Relaxed structures: Y2C

Films of Y2C with (11-20) faces were cut to different thicknesses. Each has the bulk's composition, and bare surfaces. The in-plane lattice was held at the bulk's, and all atoms relaxed.

The (11-20) surface of Y2C (R-3m), 3.6 Å film, relaxed in LDA (CP2K):
6
Lattice="6.353 0.0104 0 -1.9574 5.7702 0 0 0 14.7997" pbc="T T F"
Y 0.763 1.734 6.451
Y 3.632 4.046 6.451
C -0.979 2.885 7.244
C 0 0 7.555
Y 4.611 1.161 8.349
Y -0.216 4.619 8.349

The (11-20) surface of Y2C (R-3m), 5.4 Å film, relaxed in LDA (CP2K):
9
Lattice="6.353 0.0104 0 -1.9574 5.7702 0 0 0 16.5995" pbc="T T F"
Y 0.768 1.482 6.57
Y 3.628 4.299 6.57
C -0.979 2.885 6.77
C 0 0 8.3
Y 4.349 1.522 8.3
Y 0.047 4.259 8.3
C -0.979 2.885 9.829
Y 0.768 1.482 10.03
Y 3.628 4.299 10.03

The (11-20) surface of Y2C (R-3m), 7.2 Å film, relaxed in LDA (CP2K):
12
Lattice="6.353 0.0104 0 -1.9574 5.7702 0 0 0 18.3992" pbc="T T F"
Y 0.767 1.517 6.587
Y 3.629 4.264 6.587
C -0.979 2.885 6.979
C 0 0 8.11
Y 4.394 1.457 8.414
Y 0.001 4.323 8.414
Y 0.98 1.438 9.985
Y 3.415 4.342 9.985
C -0.979 2.885 10.289
C 0 0 11.42
Y 4.608 1.379 11.812
Y -0.212 4.402 11.812

The (11-20) surface of Y2C (R-3m), 9.0 Å film, relaxed in LDA (CP2K):
15
Lattice="6.353 0.0104 0 -1.9574 5.7702 0 0 0 20.199" pbc="T T F"
Y 0.775 1.489 6.623
Y 3.62 4.292 6.623
C -0.979 2.885 6.867
C 0 0 8.216
Y 4.392 1.508 8.387
Y 0.004 4.273 8.387
Y 0.93 1.38 10.099
C -0.979 2.885 10.099
Y 3.465 4.401 10.099
Y 4.392 1.508 11.812
Y 0.004 4.273 11.812
C 0 0 11.983
C -0.979 2.885 13.332
Y 0.775 1.489 13.576
Y 3.62 4.292 13.576
